Relaxed structures: Sc3Bi2Se

In Sc3Bi2Se, one Se atom in 6 was replaced by P or S. All runs used one cell of 36 atoms, in which the atoms and the lattice relaxed.

Sc3Bi2Se (C2/m), relaxed in r2SCAN:
{"group": "C2/m", "cell": {"a": 7.141, "b": 12.339, "c": 7.168, "beta": 109.46}, "sites": [["Bi", "2a", 0, 0, 0], ["Bi", "2d", 0, 0.5, 0.5], ["Bi", "4g", 0, 0.3394, 0], ["Sc", "4i", 0.2298, 0, 0.7309], ["Sc", "8j", 0.2468, 0.1731, 0.2596], ["Se", "4h", 0, 0.1678, 0.5]]}

Sc3Bi2Se (C2/m), relaxed in PBEsol:
{"group": "C2/m", "cell": {"a": 7.052, "b": 12.163, "c": 7.085, "beta": 109.37}, "sites": [["Bi", "2a", 0, 0, 0], ["Bi", "2d", 0, 0.5, 0.5], ["Bi", "4g", 0, 0.3419, 0], ["Sc", "4i", 0.224, 0, 0.7251], ["Sc", "8j", 0.2456, 0.1747, 0.2617], ["Se", "4h", 0, 0.1687, 0.5]]}

Sc3Bi2Se (C2/m), relaxed in HSE06:
{"group": "C2/m", "cell": {"a": 7.124, "b": 12.305, "c": 7.138, "beta": 109.48}, "sites": [["Bi", "2a", 0, 0, 0], ["Bi", "2d", 0, 0.5, 0.5], ["Bi", "4g", 0, 0.3394, 0], ["Sc", "4i", 0.2301, 0, 0.7315], ["Sc", "8j", 0.2465, 0.173, 0.259], ["Se", "4h", 0, 0.1678, 0.5]]}

Sc3Bi2Se (C2/m), relaxed in HISS:
{"group": "C2/m", "cell": {"a": 7.118, "b": 12.303, "c": 7.131, "beta": 109.49}, "sites": [["Bi", "2a", 0, 0, 0], ["Bi", "2d", 0, 0.5, 0.5], ["Bi", "4g", 0, 0.3385, 0], ["Sc", "4i", 0.2322, 0, 0.7338], ["Sc", "8j", 0.2469, 0.1725, 0.2583], ["Se", "4h", 0, 0.1675, 0.5]]}

P substituting for Se in Sc3Bi2Se (C2/m), 1 in 6, relaxed in r2SCAN:
36
Lattice="1.188 -6.157 6.7505 1.188 6.157 6.7505 -9.505 0 6.7613" pbc="T T T"
Sc -2.276 0.004 1.8
Sc -0.086 -0.011 4.943
Sc 0.166 -4.042 4.954
Sc 0.054 4.047 5.002
Bi -5.951 -1.955 6.734
Bi 1.183 1.988 6.745
Bi -9.475 -0.033 6.791
Bi -2.376 0.003 6.754
Bi -5.935 1.988 6.763
Sc -1.233 -2.136 8.494
Sc -1.223 2.128 8.511
Sc -4.807 4.047 8.506
Sc -4.918 -4.042 8.554
Sc -4.667 -0.011 8.565
Bi -3.557 -6.156 10.124
P -7.129 -4.098 10.135
Se 0.001 -4.091 10.128
Se -3.569 -2.071 10.123
Bi -7.129 0.012 10.135
Bi -0.008 0.001 10.135
Se -3.566 2.066 10.131
Se -7.129 4.099 10.135
Se 0.004 4.086 10.136
Sc -2.342 -4.029 11.748
Sc -5.965 -2.223 11.678
Sc -2.477 0.004 11.709
Sc -5.894 2.134 11.771
Sc -2.332 4.021 11.765
Bi -8.307 -1.955 13.535
Bi -1.188 -1.986 13.505
Bi -4.783 -0.033 13.478
Bi -1.188 1.978 13.505
Sc -7.176 -4.023 15.249
Sc -7.105 3.934 15.342
Sc -6.992 0.099 15.388
Sc -4.889 0.099 18.382

P substituting for Se in Sc3Bi2Se (C2/m), 1 in 6, relaxed in PBEsol:
36
Lattice="1.1764 -6.0726 6.6787 1.1764 6.0726 6.6787 -9.3845 0 6.6845" pbc="T T T"
Sc -2.217 -0.002 1.82
Sc 0.169 -3.97 4.901
Sc -0.109 -0.008 4.854
Sc 0.066 3.972 4.934
Bi -5.874 -1.897 6.66
Bi -9.351 -0.035 6.714
Bi -2.344 0.003 6.681
Bi -5.859 1.934 6.687
Bi 1.171 1.934 6.674
Sc -1.23 -2.125 8.416
Sc -1.219 2.116 8.431
Sc -4.754 3.972 8.427
Sc -4.857 -3.97 8.461
Sc -4.579 -0.008 8.508
Bi -3.508 -6.071 10.013
P -7.036 -4.034 10.023
Se 0.006 -4.025 10.019
Se -3.525 -2.057 10.01
Bi -7.036 0.014 10.023
Bi -0.004 0.002 10.027
Se -3.518 2.048 10.021
Se -7.036 4.038 10.023
Se 0.014 4.016 10.03
Sc -5.868 -2.2 11.544
Sc -2.471 -0.002 11.541
Sc -2.293 -3.957 11.609
Sc -5.803 2.126 11.628
Sc -2.282 3.947 11.624
Bi -4.721 -0.035 13.332
Bi -8.198 -1.897 13.386
Bi -1.168 -1.931 13.359
Bi -1.168 1.917 13.359
Sc -7.093 -3.946 15.096
Sc -6.884 0.091 15.246
Sc -7.028 3.873 15.181
Sc -4.835 0.091 18.158

P substituting for Se in Sc3Bi2Se (C2/m), 1 in 6, relaxed in HSE06:
36
Lattice="1.1854 -6.1416 6.7252 1.1854 6.1416 6.7252 -9.4819 0 6.7354" pbc="T T T"
Sc -2.271 0.004 1.788
Sc 0.17 -4.035 4.943
Sc -0.084 -0.013 4.928
Sc 0.055 4.04 4.987
Bi -5.937 -1.945 6.705
Bi -2.37 0.005 6.729
Bi -5.919 1.982 6.738
Bi 1.178 1.982 6.719
Bi -9.449 -0.038 6.769
Sc -4.911 -4.035 8.514
Sc -1.231 -2.13 8.456
Sc -4.657 -0.013 8.529
Sc -1.219 2.122 8.475
Sc -4.796 4.04 8.47
Bi -3.546 -6.141 10.085
P -7.111 -4.088 10.096
Se 0.001 -4.081 10.089
Se -3.56 -2.065 10.084
Bi -7.111 0.015 10.096
Bi -0.009 0.001 10.097
Se -3.557 2.06 10.093
Se -7.111 4.088 10.096
Se 0.004 4.076 10.099
Sc -5.952 -2.218 11.637
Sc -2.337 -4.02 11.707
Sc -2.47 0.004 11.669
Sc -5.88 2.129 11.733
Sc -2.324 4.012 11.727
Bi -4.774 -0.038 13.424
Bi -1.185 -1.982 13.454
Bi -8.286 -1.945 13.487
Bi -1.185 1.971 13.454
Sc -7.158 -4.013 15.184
Sc -6.976 0.101 15.327
Sc -7.085 3.924 15.281
Sc -4.876 0.101 18.316

P substituting for Se in Sc3Bi2Se (C2/m), 1 in 6, relaxed in HISS:
36
Lattice="1.185 -6.1417 6.7164 1.185 6.1417 6.7164 -9.479 0 6.7268" pbc="T T T"
Sc -2.281 0.006 1.769
Sc 0.17 -4.042 4.939
Sc -0.074 -0.015 4.938
Sc 0.052 4.048 4.987
Bi -5.934 -1.957 6.694
Bi -2.37 0.006 6.72
Bi -5.916 1.993 6.731
Bi 1.177 1.993 6.709
Bi -9.448 -0.038 6.762
Sc -1.226 -2.122 8.44
Sc -4.909 -4.042 8.501
Sc -4.665 -0.015 8.502
Sc -1.213 2.116 8.46
Sc -4.791 4.048 8.453
Bi -3.545 -6.141 10.073
P -7.109 -4.091 10.083
Se 0.001 -4.086 10.076
Se -3.556 -2.059 10.072
Bi -7.109 0.014 10.083
Bi -0.009 0.001 10.084
Se -3.555 2.056 10.08
Se -7.109 4.089 10.083
Se 0.002 4.082 10.084
Sc -5.958 -2.215 11.626
Sc -2.342 -4.026 11.696
Sc -2.458 0.006 11.671
Sc -5.883 2.12 11.724
Sc -2.328 4.02 11.716
Bi -1.185 -1.993 13.436
Bi -4.771 -0.038 13.404
Bi -1.185 1.985 13.436
Bi -8.284 -1.957 13.472
Sc -7.15 -4.021 15.159
Sc -6.978 0.104 15.295
Sc -7.075 3.927 15.257
Sc -4.87 0.104 18.305

S substituting for Se in Sc3Bi2Se (C2/m), 1 in 6, relaxed in r2SCAN:
36
Lattice="1.1867 -6.151 6.7468 1.1867 6.151 6.7468 -9.496 0 6.7578" pbc="T T T"
Sc -2.269 0 1.807
Sc -0.092 -0.01 4.934
Sc 0.125 -4.032 4.976
Sc 0.055 4.037 4.999
Bi -5.947 -1.953 6.737
Bi 1.187 1.98 6.747
Bi -9.467 -0.025 6.782
Bi -2.374 0.002 6.75
Bi -5.936 1.98 6.754
Sc -4.873 -4.032 8.525
Sc -1.232 -2.134 8.494
Sc -1.222 2.128 8.506
Sc -4.804 4.037 8.502
Sc -4.657 -0.01 8.567
S -7.122 -4.093 10.129
Se 0.001 -4.086 10.123
Se -3.572 -2.073 10.118
Bi -7.122 0.007 10.129
Bi -0.003 0.002 10.13
Se -3.563 2.065 10.125
Se -7.122 4.098 10.129
Se 0.01 4.078 10.13
Sc -2.339 -4.023 11.742
Sc -5.946 -2.206 11.684
Sc -2.479 0 11.694
Sc -5.89 2.139 11.757
Sc -2.329 4.017 11.754
Bi -8.297 -1.953 13.522
Bi -1.187 -1.982 13.497
Bi -4.777 -0.025 13.476
Bi -1.187 1.973 13.497
Sc -7.168 -4.012 15.249
Sc -7.112 3.945 15.321
Sc -6.987 0.079 15.378
Bi -2.372 0.002 16.864
Sc -4.884 0.079 18.375

S substituting for Se in Sc3Bi2Se (C2/m), 1 in 6, relaxed in PBEsol:
36
Lattice="1.1768 -6.0641 6.6747 1.1768 6.0641 6.6747 -9.3732 0 6.6779" pbc="T T T"
Sc -2.206 -0.007 1.825
Sc -0.113 -0.009 4.842
Sc 0.154 -3.959 4.91
Sc 0.071 3.964 4.931
Bi -5.87 -1.887 6.657
Bi -9.335 -0.032 6.706
Bi -2.34 0.002 6.676
Bi -5.857 1.925 6.676
Bi 1.178 1.925 6.675
Sc -4.834 -3.959 8.442
Sc -1.229 -2.125 8.412
Sc -1.213 2.115 8.426
Sc -4.751 3.964 8.42
Sc -4.566 -0.009 8.51
S -7.026 -4.025 10.015
Se 0.009 -4.017 10.013
Se -3.523 -2.059 10.002
Bi -7.026 0.013 10.015
Bi 0.001 0.002 10.023
Se -3.511 2.048 10.013
Se -7.026 4.034 10.015
Se 0.02 4.005 10.025
Sc -5.855 -2.199 11.53
Sc -2.474 -0.007 11.527
Sc -2.29 -3.949 11.6
Sc -5.794 2.133 11.614
Sc -2.274 3.939 11.614
Bi -4.718 -0.032 13.323
Bi -8.183 -1.887 13.372
Bi -1.163 -1.925 13.35
Bi -1.163 1.907 13.35
Sc -7.082 -3.931 15.09
Sc -6.865 0.087 15.249
Sc -7.021 3.866 15.174
Bi -2.327 0.002 16.677
Sc -4.834 0.087 18.13

S substituting for Se in Sc3Bi2Se (C2/m), 1 in 6, relaxed in HSE06:
36
Lattice="1.1848 -6.1355 6.7179 1.1848 6.1355 6.7179 -9.4741 0 6.7276" pbc="T T T"
Sc -2.263 -0.001 1.794
Sc -0.089 -0.012 4.916
Sc 0.13 -4.025 4.963
Sc 0.059 4.03 4.983
Bi -5.934 -1.943 6.705
Bi -2.368 0.004 6.721
Bi -5.921 1.974 6.724
Bi 1.185 1.974 6.718
Bi -9.441 -0.029 6.756
Sc -1.23 -2.128 8.449
Sc -4.866 -4.025 8.479
Sc -4.648 -0.012 8.526
Sc -1.216 2.122 8.464
Sc -4.795 4.03 8.459
S -7.105 -4.081 10.085
Se 0.002 -4.075 10.079
Se -3.563 -2.069 10.072
Bi -7.105 0.01 10.085
Bi -0.003 0.002 10.088
Se -3.553 2.06 10.081
Se -7.105 4.086 10.085
Se 0.011 4.067 10.088
Sc -5.936 -2.205 11.633
Sc -2.473 -0.001 11.649
Sc -2.335 -4.013 11.696
Sc -5.876 2.136 11.713
Sc -2.321 4.007 11.711
Bi -1.183 -1.976 13.439
Bi -4.769 -0.029 13.413
Bi -1.183 1.965 13.439
Bi -8.277 -1.943 13.465
Sc -7.15 -4 15.175
Sc -6.966 0.085 15.313
Sc -7.09 3.93 15.255
Bi -2.364 0.002 16.79
Sc -4.874 0.085 18.292

S substituting for Se in Sc3Bi2Se (C2/m), 1 in 6, relaxed in HISS:
36
Lattice="1.1851 -6.1371 6.7058 1.1851 6.1371 6.7058 -9.4746 0 6.7151" pbc="T T T"
Sc -2.274 0.001 1.775
Sc -0.079 -0.012 4.923
Sc 0.122 -4.032 4.958
Sc 0.055 4.038 4.979
Bi -5.933 -1.957 6.692
Bi -9.445 -0.027 6.743
Bi -2.368 0.004 6.709
Bi -5.921 1.985 6.712
Bi 1.185 1.985 6.706
Sc -1.226 -2.121 8.431
Sc -1.213 2.117 8.444
Sc -4.792 4.038 8.439
Sc -4.859 -4.032 8.46
Sc -4.657 -0.012 8.495
S -7.105 -4.085 10.066
Se 0.002 -4.08 10.061
Se -3.562 -2.064 10.055
Bi -7.105 0.008 10.066
Bi -0.002 0.002 10.069
Se -3.553 2.057 10.062
Se -7.105 4.09 10.066
Se 0.011 4.073 10.068
Sc -5.937 -2.196 11.621
Sc -2.462 0.001 11.642
Sc -2.338 -4.02 11.679
Sc -5.88 2.127 11.696
Sc -2.325 4.016 11.693
Bi -8.278 -1.957 13.441
Bi -1.183 -1.987 13.415
Bi -4.766 -0.027 13.39
Bi -1.183 1.978 13.415
Sc -7.146 -4.01 15.143
Sc -7.088 3.941 15.218
Sc -6.976 0.081 15.268
Bi -2.364 0.002 16.761
Sc -4.864 0.081 18.277
